Relaxed structures: Ni

In pure Ni, one Ni atom in 27 was replaced by Pd, Cd or Au. All runs used one cell of 27 atoms, in which the atoms and the lattice relaxed.

Pd substituting for Ni in Ni (Fm-3m), 1 in 27, spin-polarized, relaxed in PBEsol (Quantum ESPRESSO):
{"group": "Fm-3m", "cell": {"a": 10.449}, "sites": [["Ni", "24e", 0, 0, 0.3334], ["Ni", "32f", 0.1666, 0.1666, 0.3334], ["Ni", "48h", 0, 0.1692, 0.1692], ["Pd", "4a", 0, 0, 0]]}
